Computed properties of HgGe2SnSe4 (Cmmm)

HgGe2SnSe4 was modelled from MgPb2SnS4 (Cmmm; itself made from PbS by substitution) by replacing Mg by Hg, then replacing Pb by Ge, then replacing S by Se.

The geometry is from r2SCAN (VASP, 500 eV cutoff) under symmetry constraints. Single-point runs followed with the hybrid HSE06 (VASP). Values from PBEsol (GPAW) and the machine-learned potential PET-OMat-S follow a separate relaxation.

Computing times, on virtual CPUs of a shared AMD EPYC server
Method | k-points | One run
r2SCAN (VASP) | 6×6×10 | not given
PBEsol (GPAW) | 6×6×10 | 2.2 min on 6 CPUs
rMS-RPBEl (VASP) | 6×6×10 | not given
HSE06 (VASP) | 6×6×8 | not given
PET-OMat-S | n/a | under 1 s on 1 CPU
One run is the wall time to compute the 8-atom cell from scratch, at fixed geometry with those k-points, plus any analysis of its bands, orbitals and charges, which differs between methods. HSE06 (VASP) takes its exact exchange from every second k-point along each axis.

A machine-learned potential finds that this structure, once disturbed, distorts and gains at least 35 meV per atom. HSE06 tends to make a metal's bands too wide and its moments too large, so a GGA is often nearer to measurement. The density of states is a broadened average over interpolated bands, and can be 20% or more from the value at the Fermi level itself.

The crystal is orthorhombic (Cmmm). Its primitive cell in extended XYZ format, in Å:
8
Lattice="4.0476 -5.7825 0 4.0476 5.7825 0 0 0 4.0821" pbc="T T T"
Hg 0 0 2.041
Se 6.085 0 0
Se 4.048 2.886 2.041
Se 4.048 -2.886 2.041
Se 2.011 0 0
Sn 4.048 0 2.041
Ge 2.024 2.891 0
Ge 2.024 -2.891 0

Method | Formation energy (eV/atom) | Volume per atom (Å³) | Bulk modulus (GPa) | Density of states at E_F (states/eV per atom)
r2SCAN | −0.176 | 23.89 | n/a | 0.18
HSE06 | n/a | n/a | n/a | 0.10
PBEsol | −0.244 | 23.08 | n/a | 0.20
PET-OMat-S | −0.202 | 24.56 | 53 | n/a

It has no band gap in r2SCAN. It has none in HSE06 either.

At 0 K, PET-OMat-S finds it unstable, with imaginary vibration at the zone centre (down to 118i cm⁻¹).